Relaxed structures: MoZnInF6

Films of MoZnInF6 with (11-20) faces were cut to different thicknesses. Each has the bulk's composition, and bare surfaces. The in-plane lattice was held at the bulk's, and all atoms relaxed.

MoZnInF6 (P312), spin-polarized, relaxed in r2SCAN:
{"group": "P312", "cell": {"a": 5.489, "c": 5.885}, "sites": [["F", "6l", 0.3307, 0.0313, 0.1834], ["In", "1d", "1/3", "2/3", 0.5], ["Mo", "1e", "2/3", "1/3", 0], ["Zn", "1a", 0, 0, 0]]}

The (11-20) surface of MoZnInF6 (P312), 5.5 Å film, spin-polarized, relaxed in HSE06:
18
Lattice="6.0096 0 0 0 9.5762 0 0 0 17.7669" pbc="T T F"
F 0.846 9.44 6.439
F 0.98 3.415 6.541
F 1.067 6.414 6.642
In 2.394 1.661 6.976
Mo 0.036 7.942 7.461
Zn 0.358 4.79 7.646
F 5.114 6.262 8.232
F 4.776 9.286 8.351
F 5.03 3.458 8.618
F 0.98 8.246 9.148
F 1.233 4.498 9.416
F 0.895 1.474 9.534
Zn 5.652 0.002 10.121
Mo 5.974 3.154 10.306
In 3.615 6.449 10.791
F 4.943 1.626 11.125
F 5.03 8.203 11.226
F 5.164 4.652 11.328

The (11-20) surface of MoZnInF6 (P312), 5.5 Å film, spin-polarized, relaxed in PBEsol:
18
Lattice="5.7982 0 0 0 9.523 0 0 0 17.7669" pbc="T T F"
F 0.711 9.387 6.402
F 1.228 3.492 6.47
F 1.199 6.469 6.709
In 2.31 1.607 7.201
Mo 0.068 7.919 7.521
Zn 0.518 4.785 7.605
F 5.004 6.172 8.251
F 4.514 9.227 8.346
F 5.008 3.318 8.433
F 0.79 8.08 9.334
F 1.284 4.466 9.421
F 0.795 1.41 9.516
Zn 5.28 0.023 10.162
Mo 5.731 3.157 10.246
In 3.488 6.369 10.566
F 4.599 1.708 11.058
F 4.571 8.254 11.297
F 5.087 4.625 11.365

The (11-20) surface of MoZnInF6 (P312), 5.5 Å film, spin-polarized, relaxed in r2SCAN:
18
Lattice="5.8849 0 0 0 9.5089 0 0 0 17.7669" pbc="T T F"
F 0.611 9.424 6.424
F 0.757 6.344 6.526
F 0.718 3.307 6.552
In 2.187 1.62 6.981
Mo 5.751 7.902 7.473
Zn 0.198 4.748 7.619
F 4.911 6.224 8.381
F 4.604 9.256 8.503
F 4.848 3.474 8.756
F 1.037 8.228 9.011
F 1.281 4.502 9.263
F 0.973 1.47 9.386
Zn 5.687 9.502 10.148
Mo 0.134 3.148 10.294
In 3.698 6.374 10.786
F 5.128 1.589 11.241
F 5.167 8.062 11.215
F 5.274 4.67 11.343

The (11-20) surface of MoZnInF6 (P312), 8.2 Å film, spin-polarized, relaxed in HSE06:
27
Lattice="6.0096 0 0 0 9.5762 0 0 0 20.5159" pbc="T T F"
F 0.81 3.389 6.455
F 0.753 6.397 6.553
F 0.789 9.43 6.625
In 2.307 1.722 6.983
Zn 0.024 4.728 7.498
Mo 5.902 7.923 7.552
F 4.82 6.256 8.126
F 4.874 3.445 8.569
F 4.854 9.281 8.66
F 1.076 4.69 9.244
F 1.018 8.108 9.161
F 0.995 1.647 9.407
Zn 0 0.071 10.258
Mo 0 3.242 10.258
In 3.005 6.301 10.258
F 5.015 1.647 11.108
F 4.933 4.69 11.272
F 4.991 8.108 11.354
F 1.136 3.445 11.947
F 1.156 9.281 11.856
F 1.189 6.256 12.389
Zn 5.986 4.728 13.017
Mo 0.107 7.923 12.964
In 3.703 1.722 13.533
F 5.221 9.43 13.891
F 5.257 6.397 13.962
F 5.199 3.389 14.061

The (11-20) surface of MoZnInF6 (P312), 8.2 Å film, spin-polarized, relaxed in PBEsol:
27
Lattice="5.7982 0 0 0 9.523 0 0 0 20.5159" pbc="T T F"
F 0.825 3.334 6.491
F 0.716 6.346 6.531
F 0.852 9.342 6.721
In 2.319 1.689 7.139
Zn 0.009 4.675 7.486
Mo 5.712 7.836 7.595
F 4.572 6.192 8.091
F 4.641 3.423 8.585
F 4.651 9.209 8.675
F 1.065 8.137 9.168
F 1.049 4.727 9.251
F 0.998 1.672 9.412
Zn 0 0.101 10.258
Mo 0 3.264 10.258
In 2.899 6.317 10.258
F 4.8 1.672 11.104
F 4.749 4.727 11.265
F 4.733 8.137 11.348
F 1.147 9.209 11.841
F 1.157 3.423 11.931
F 1.226 6.192 12.425
Mo 0.086 7.836 12.92
Zn 5.789 4.675 13.03
In 3.48 1.689 13.377
F 4.946 9.342 13.795
F 4.973 3.334 14.025
F 5.083 6.346 13.985

The (11-20) surface of MoZnInF6 (P312), 8.2 Å film, spin-polarized, relaxed in r2SCAN:
27
Lattice="5.8849 0 0 0 9.5089 0 0 0 20.5159" pbc="T T F"
F 0.8 3.309 6.538
F 0.715 6.34 6.562
F 0.773 9.402 6.714
In 2.305 1.684 7.109
Zn 5.878 4.683 7.503
Mo 5.734 7.863 7.575
F 4.646 6.183 8.122
F 4.707 3.433 8.593
F 4.689 9.217 8.708
F 1.055 4.706 9.242
F 1.005 8.061 9.169
F 0.984 1.637 9.379
Zn 0 0.075 10.258
Mo 0 3.24 10.258
In 2.942 6.279 10.258
F 4.901 1.637 11.137
F 4.829 4.706 11.274
F 4.88 8.061 11.347
F 1.196 9.217 11.808
F 1.177 3.433 11.923
F 1.238 6.183 12.394
Mo 0.151 7.863 12.941
Zn 0.007 4.683 13.013
In 3.58 1.684 13.407
F 5.112 9.402 13.802
F 5.085 3.309 13.978
F 5.17 6.34 13.954

The (11-20) surface of MoZnInF6 (P312), 11.0 Å film, spin-polarized, relaxed in HSE06:
36
Lattice="6.0096 0 0 0 9.5762 0 0 0 23.2648" pbc="T T F"
F 0.742 3.358 6.498
F 0.821 6.363 6.594
F 0.833 9.409 6.583
In 2.289 1.725 7.004
Zn 0.019 4.723 7.547
Mo 5.918 7.912 7.502
F 4.814 6.264 8.084
F 4.793 9.27 8.531
F 4.798 3.491 8.625
F 0.976 8.15 9.146
F 1.03 4.666 9.314
F 0.891 1.638 9.4
Zn 5.864 0.04 10.195
Mo 5.932 3.225 10.293
In 3.053 6.339 10.286
F 4.858 1.622 11.016
F 4.922 8.121 11.267
F 4.956 4.658 11.409
F 1.054 9.446 11.856
F 1.087 3.333 11.997
F 1.152 6.41 12.249
In 2.956 1.551 12.979
Mo 0.077 8.014 12.972
Zn 0.145 4.828 13.069
F 5.119 6.426 13.865
F 4.979 9.454 13.951
F 5.034 3.362 14.119
F 1.212 8.279 14.64
F 1.217 4.482 14.734
F 1.195 1.476 15.181
Zn 5.991 9.511 15.718
Mo 0.091 3.124 15.763
In 3.72 6.513 16.261
F 5.189 1.575 16.671
F 5.176 4.621 16.682
F 5.268 8.146 16.767

The (11-20) surface of MoZnInF6 (P312), 11.0 Å film, spin-polarized, relaxed in PBEsol:
36
Lattice="5.7982 0 0 0 9.523 0 0 0 23.2648" pbc="T T F"
F 0.799 3.256 6.534
F 0.945 6.277 6.695
F 0.926 9.284 6.736
In 2.335 1.651 7.196
Zn 0.051 4.633 7.522
Mo 5.789 7.78 7.61
F 4.565 6.175 7.907
F 4.571 3.47 8.619
F 4.606 9.138 8.58
F 1.108 8.25 9.177
F 0.874 1.686 9.411
F 0.97 4.721 9.35
Zn 5.669 0.087 10.208
In 2.955 6.367 10.229
Mo 5.683 3.255 10.302
F 4.626 1.642 11.029
F 4.76 8.093 11.258
F 4.718 4.702 11.399
F 1.081 9.464 11.866
F 1.038 3.332 12.006
F 1.172 6.403 12.236
In 2.843 1.606 13.036
Mo 0.115 8.016 12.963
Zn 0.13 4.849 13.057
F 4.924 6.448 13.854
F 4.829 9.482 13.914
F 4.69 3.489 14.088
F 1.227 8.231 14.646
F 1.192 4.377 14.685
F 1.234 1.413 15.358
Mo 0.009 3.018 15.654
Zn 5.747 9.394 15.742
In 3.463 6.413 16.069
F 4.872 4.523 16.529
F 4.853 1.515 16.57
F 4.999 8.018 16.731

The (11-20) surface of MoZnInF6 (P312), 11.0 Å film, spin-polarized, relaxed in r2SCAN:
36
Lattice="5.8849 0 0 0 9.5089 0 0 0 23.2648" pbc="T T F"
F 0.711 3.264 6.585
F 0.828 6.29 6.631
F 0.865 9.363 6.693
In 2.292 1.706 7.151
Mo 5.785 7.839 7.538
Zn 5.869 4.669 7.558
F 4.642 6.191 8.048
F 4.644 9.198 8.569
F 4.62 3.484 8.661
F 0.967 8.096 9.19
F 0.987 4.689 9.331
F 0.871 1.637 9.381
Zn 5.728 0.05 10.2
Mo 5.788 3.222 10.308
In 2.983 6.304 10.267
F 4.725 1.605 11.041
F 4.788 8.071 11.266
F 4.818 4.658 11.437
F 1.067 9.412 11.828
F 1.096 3.316 11.999
F 1.16 6.359 12.224
In 2.902 1.549 12.998
Mo 0.097 7.977 12.957
Zn 0.157 4.804 13.065
F 5.014 6.391 13.884
F 4.898 9.443 13.934
F 4.918 3.342 14.075
F 1.265 8.238 14.603
F 1.241 4.443 14.696
F 1.243 1.437 15.217
Mo 0.1 3.085 15.727
Zn 0.016 9.423 15.706
In 3.593 6.46 16.114
F 5.056 1.536 16.634
F 5.02 4.609 16.571
F 5.174 8.018 16.68
